Relaxed structures: InAl3P3As

Hydrostatic pressure was applied to InAl3P3As. The atoms and the lattice relaxed at each pressure.

InAl3P3As (Amm2), relaxed in r2SCAN (VASP):
{"group": "Amm2", "cell": {"a": 3.972, "b": 7.975, "c": 11.248}, "sites": [["Al", "2a", 0, 0, 0], ["Al", "4e", 0.5, 0.2446, 0.2521], ["As", "2b", 0.5, 0, 0.6372], ["In", "2a", 0, 0, 0.4947], ["P", "2b", 0.5, 0, 0.125], ["P", "4d", 0, 0.2386, 0.8694]]}

InAl3P3As (Amm2), at 0.5 GPa, relaxed in r2SCAN (VASP):
{"group": "Amm2", "cell": {"a": 3.964, "b": 7.96, "c": 11.225}, "sites": [["Al", "2a", 0, 0, 0.0001], ["Al", "4e", 0.5, 0.2446, 0.2521], ["As", "2b", 0.5, 0, 0.6372], ["In", "2a", 0, 0, 0.4946], ["P", "2b", 0.5, 0, 0.125], ["P", "4d", 0, 0.2385, 0.8694]]}

InAl3P3As (Amm2), at 0.5 GPa, relaxed in PBEsol (VASP):
{"group": "Amm2", "cell": {"a": 3.962, "b": 7.951, "c": 11.201}, "sites": [["Al", "2a", 0, 0, 0.0001], ["Al", "4e", 0.5, 0.2437, 0.2522], ["As", "2b", 0.5, 0, 0.6372], ["In", "2a", 0, 0, 0.4946], ["P", "2b", 0.5, 0, 0.1247], ["P", "4d", 0, 0.2388, 0.8695]]}

InAl3P3As (Amm2), at 1 GPa, relaxed in r2SCAN (VASP):
{"group": "Amm2", "cell": {"a": 3.956, "b": 7.944, "c": 11.202}, "sites": [["Al", "2a", 0, 0, 0.0001], ["Al", "4e", 0.5, 0.2445, 0.2521], ["As", "2b", 0.5, 0, 0.6373], ["In", "2a", 0, 0, 0.4946], ["P", "2b", 0.5, 0, 0.125], ["P", "4d", 0, 0.2384, 0.8694]]}

InAl3P3As (Amm2), at 1 GPa, relaxed in PBEsol (VASP):
{"group": "Amm2", "cell": {"a": 3.954, "b": 7.935, "c": 11.177}, "sites": [["Al", "2a", 0, 0, 0.0001], ["Al", "4e", 0.5, 0.2436, 0.2522], ["As", "2b", 0.5, 0, 0.6373], ["In", "2a", 0, 0, 0.4945], ["P", "2b", 0.5, 0, 0.1246], ["P", "4d", 0, 0.2387, 0.8695]]}

InAl3P3As (Amm2), at 2 GPa, relaxed in r2SCAN (VASP):
{"group": "Amm2", "cell": {"a": 3.941, "b": 7.915, "c": 11.158}, "sites": [["Al", "2a", 0, 0, 0.0002], ["Al", "4e", 0.5, 0.2443, 0.2521], ["As", "2b", 0.5, 0, 0.6374], ["In", "2a", 0, 0, 0.4945], ["P", "2b", 0.5, 0, 0.125], ["P", "4d", 0, 0.2383, 0.8694]]}

InAl3P3As (Amm2), at 2 GPa, relaxed in PBEsol (VASP):
{"group": "Amm2", "cell": {"a": 3.938, "b": 7.904, "c": 11.131}, "sites": [["Al", "2a", 0, 0, 0.0001], ["Al", "4e", 0.5, 0.2433, 0.2523], ["As", "2b", 0.5, 0, 0.6375], ["In", "2a", 0, 0, 0.4945], ["P", "2b", 0.5, 0, 0.1245], ["P", "4d", 0, 0.2386, 0.8694]]}
